Relaxed structures: Sc2ZrNiCu2Al3

Biaxial strain was applied to Sc2ZrNiCu2Al3 in the (100) plane. Positive strain is tensile. Indices refer to the conventional cell of the ordered crystal (Amm2). On the hexagonal axes of the simpler crystal in which Sc and Zr aren't told apart, (100) is of the type {0001}. The atoms and the rest of the lattice relaxed, so that the only stress is the imposed one.

Sc2ZrNiCu2Al3 (Amm2), relaxed in PBEsol:
{"group": "Amm2", "cell": {"a": 3.504, "b": 11.967, "c": 6.849}, "sites": [["Al", "2b", 0.5, 0, 0.9554], ["Al", "4e", 0.5, 0.1236, 0.329], ["Cu", "4e", 0.5, 0.1674, 0.704], ["Ni", "2a", 0, 0, 0.2036], ["Sc", "4d", 0, 0.2031, 0.0009], ["Zr", "2a", 0, 0, 0.6115]]}

Sc2ZrNiCu2Al3 (Amm2), relaxed in r2SCAN+rVV10:
{"group": "Amm2", "cell": {"a": 3.537, "b": 11.97, "c": 6.854}, "sites": [["Al", "2b", 0.5, 0, 0.9576], ["Al", "4e", 0.5, 0.1226, 0.3279], ["Cu", "4e", 0.5, 0.1674, 0.7038], ["Ni", "2a", 0, 0, 0.2036], ["Sc", "4d", 0, 0.2037, 0.0003], ["Zr", "2a", 0, 0, 0.613]]}

Sc2ZrNiCu2Al3 (Amm2), relaxed in HSE06:
{"group": "Amm2", "cell": {"a": 3.483, "b": 12.171, "c": 6.941}, "sites": [["Al", "2b", 0.5, 0, 0.0441], ["Al", "4e", 0.5, 0.1225, 0.6712], ["Cu", "4e", 0.5, 0.1673, 0.2963], ["Ni", "2a", 0, 0, 0.7973], ["Sc", "4d", 0, 0.2027, 0.9988], ["Zr", "2a", 0, 0, 0.3881]]}

Sc2ZrNiCu2Al3 (Amm2), +0.75% biaxial strain in the (100) plane, relaxed in r2SCAN:
{"group": "Amm2", "cell": {"a": 3.51, "b": 12.073, "c": 6.911}, "sites": [["Al", "2b", 0.5, 0, 0.9571], ["Al", "4e", 0.5, 0.1229, 0.3282], ["Cu", "4e", 0.5, 0.1673, 0.7037], ["Ni", "2a", 0, 0, 0.204], ["Sc", "4d", 0, 0.2032, 0.0006], ["Zr", "2a", 0, 0, 0.612]]}

Sc2ZrNiCu2Al3 (Amm2), +0.75% biaxial strain in the (100) plane, relaxed in PBEsol:
{"group": "Amm2", "cell": {"a": 3.458, "b": 12.058, "c": 6.903}, "sites": [["Al", "2b", 0.5, 0, 0.0454], ["Al", "4e", 0.5, 0.1243, 0.6707], ["Cu", "4e", 0.5, 0.1673, 0.2961], ["Ni", "2a", 0, 0, 0.7959], ["Sc", "4d", 0, 0.2024, 0.9986], ["Zr", "2a", 0, 0, 0.39]]}

Sc2ZrNiCu2Al3 (Amm2), +0.75% biaxial strain in the (100) plane, relaxed in r2SCAN+rVV10:
{"group": "Amm2", "cell": {"a": 3.491, "b": 12.059, "c": 6.906}, "sites": [["Al", "2b", 0.5, 0, 0.9568], ["Al", "4e", 0.5, 0.1232, 0.3283], ["Cu", "4e", 0.5, 0.1673, 0.7038], ["Ni", "2a", 0, 0, 0.204], ["Sc", "4d", 0, 0.2031, 0.0007], ["Zr", "2a", 0, 0, 0.6118]]}

Sc2ZrNiCu2Al3 (Amm2), +0.75% biaxial strain in the (100) plane, relaxed in HSE06:
{"group": "Amm2", "cell": {"a": 3.447, "b": 12.264, "c": 6.993}, "sites": [["Al", "2b", 0.5, 0, 0.9555], ["Al", "4e", 0.5, 0.1229, 0.329], ["Cu", "4e", 0.5, 0.1672, 0.7036], ["Ni", "2a", 0, 0, 0.2033], ["Sc", "4d", 0, 0.202, 0.0018], ["Zr", "2a", 0, 0, 0.6104]]}

Sc2ZrNiCu2Al3 (Amm2), +1.5% biaxial strain in the (100) plane, relaxed in r2SCAN:
{"group": "Amm2", "cell": {"a": 3.469, "b": 12.163, "c": 6.963}, "sites": [["Al", "2b", 0.5, 0, 0.9565], ["Al", "4e", 0.5, 0.1235, 0.3284], ["Cu", "4e", 0.5, 0.1672, 0.7037], ["Ni", "2a", 0, 0, 0.2045], ["Sc", "4d", 0, 0.2026, 0.0011], ["Zr", "2a", 0, 0, 0.6106]]}

Sc2ZrNiCu2Al3 (Amm2), +1.5% biaxial strain in the (100) plane, relaxed in PBEsol:
{"group": "Amm2", "cell": {"a": 3.42, "b": 12.148, "c": 6.954}, "sites": [["Al", "2b", 0.5, 0, 0.954], ["Al", "4e", 0.5, 0.1249, 0.3296], ["Cu", "4e", 0.5, 0.1673, 0.7039], ["Ni", "2a", 0, 0, 0.2046], ["Sc", "4d", 0, 0.2018, 0.002], ["Zr", "2a", 0, 0, 0.6085]]}

Sc2ZrNiCu2Al3 (Amm2), +1.5% biaxial strain in the (100) plane, relaxed in r2SCAN+rVV10:
{"group": "Amm2", "cell": {"a": 3.451, "b": 12.149, "c": 6.958}, "sites": [["Al", "2b", 0.5, 0, 0.0438], ["Al", "4e", 0.5, 0.1238, 0.6715], ["Cu", "4e", 0.5, 0.1673, 0.2963], ["Ni", "2a", 0, 0, 0.7954], ["Sc", "4d", 0, 0.2025, 0.9988], ["Zr", "2a", 0, 0, 0.3896]]}

Sc2ZrNiCu2Al3 (Amm2), +1.5% biaxial strain in the (100) plane, relaxed in HSE06:
{"group": "Amm2", "cell": {"a": 3.415, "b": 12.355, "c": 7.045}, "sites": [["Al", "2b", 0.5, 0, 0.955], ["Al", "4e", 0.5, 0.1232, 0.3293], ["Cu", "4e", 0.5, 0.1672, 0.7036], ["Ni", "2a", 0, 0, 0.2036], ["Sc", "4d", 0, 0.2015, 0.0025], ["Zr", "2a", 0, 0, 0.6089]]}

Sc2ZrNiCu2Al3 (Amm2), +2.25% biaxial strain in the (100) plane, relaxed in r2SCAN:
{"group": "Amm2", "cell": {"a": 3.433, "b": 12.253, "c": 7.014}, "sites": [["Al", "2b", 0.5, 0, 0.9559], ["Al", "4e", 0.5, 0.1239, 0.3287], ["Cu", "4e", 0.5, 0.1672, 0.7036], ["Ni", "2a", 0, 0, 0.2049], ["Sc", "4d", 0, 0.202, 0.0017], ["Zr", "2a", 0, 0, 0.6092]]}

Sc2ZrNiCu2Al3 (Amm2), +2.25% biaxial strain in the (100) plane, relaxed in PBEsol:
{"group": "Amm2", "cell": {"a": 3.385, "b": 12.238, "c": 7.006}, "sites": [["Al", "2b", 0.5, 0, 0.9533], ["Al", "4e", 0.5, 0.1253, 0.33], ["Cu", "4e", 0.5, 0.1673, 0.7039], ["Ni", "2a", 0, 0, 0.2049], ["Sc", "4d", 0, 0.2012, 0.0025], ["Zr", "2a", 0, 0, 0.607]]}

Sc2ZrNiCu2Al3 (Amm2), +2.25% biaxial strain in the (100) plane, relaxed in r2SCAN+rVV10:
{"group": "Amm2", "cell": {"a": 3.416, "b": 12.239, "c": 7.009}, "sites": [["Al", "2b", 0.5, 0, 0.0444], ["Al", "4e", 0.5, 0.1243, 0.6712], ["Cu", "4e", 0.5, 0.1672, 0.2963], ["Ni", "2a", 0, 0, 0.7951], ["Sc", "4d", 0, 0.2019, 0.9982], ["Zr", "2a", 0, 0, 0.3911]]}

Sc2ZrNiCu2Al3 (Amm2), +2.25% biaxial strain in the (100) plane, relaxed in HSE06:
{"group": "Amm2", "cell": {"a": 3.385, "b": 12.447, "c": 7.097}, "sites": [["Al", "2b", 0.5, 0, 0.0455], ["Al", "4e", 0.5, 0.1233, 0.6703], ["Cu", "4e", 0.5, 0.1673, 0.2964], ["Ni", "2a", 0, 0, 0.7963], ["Sc", "4d", 0, 0.201, 0.997], ["Zr", "2a", 0, 0, 0.3927]]}

Sc2ZrNiCu2Al3 (Amm2), +2.25% biaxial strain in the (100) plane, other dimensions held, relaxed in r2SCAN:
{"group": "Amm2", "cell": {"a": 3.557, "b": 12.253, "c": 7.014}, "sites": [["Al", "2b", 0.5, 0, 0.9576], ["Al", "4e", 0.5, 0.1222, 0.3281], ["Cu", "4e", 0.5, 0.1667, 0.7034], ["Ni", "2a", 0, 0, 0.2046], ["Sc", "4d", 0, 0.203, 0.0008], ["Zr", "2a", 0, 0, 0.6115]]}

Sc2ZrNiCu2Al3 (Amm2), +2.25% biaxial strain in the (100) plane, other dimensions held, relaxed in PBEsol:
{"group": "Amm2", "cell": {"a": 3.503, "b": 12.238, "c": 7.006}, "sites": [["Al", "2b", 0.5, 0, 0.955], ["Al", "4e", 0.5, 0.1237, 0.3293], ["Cu", "4e", 0.5, 0.1668, 0.7036], ["Ni", "2a", 0, 0, 0.2047], ["Sc", "4d", 0, 0.2022, 0.0016], ["Zr", "2a", 0, 0, 0.6095]]}

Sc2ZrNiCu2Al3 (Amm2), +2.25% biaxial strain in the (100) plane, other dimensions held, relaxed in r2SCAN+rVV10:
{"group": "Amm2", "cell": {"a": 3.537, "b": 12.239, "c": 7.009}, "sites": [["Al", "2b", 0.5, 0, 0.0428], ["Al", "4e", 0.5, 0.1226, 0.6718], ["Cu", "4e", 0.5, 0.1668, 0.2966], ["Ni", "2a", 0, 0, 0.7953], ["Sc", "4d", 0, 0.2029, 0.9992], ["Zr", "2a", 0, 0, 0.3887]]}

Sc2ZrNiCu2Al3 (Amm2), +2.25% biaxial strain in the (100) plane, other dimensions held, relaxed in HSE06:
{"group": "Amm2", "cell": {"a": 3.483, "b": 12.447, "c": 7.097}, "sites": [["Al", "2b", 0.5, 0, 0.0442], ["Al", "4e", 0.5, 0.1222, 0.6711], ["Cu", "4e", 0.5, 0.1667, 0.2967], ["Ni", "2a", 0, 0, 0.7962], ["Sc", "4d", 0, 0.2017, 0.9978], ["Zr", "2a", 0, 0, 0.3903]]}
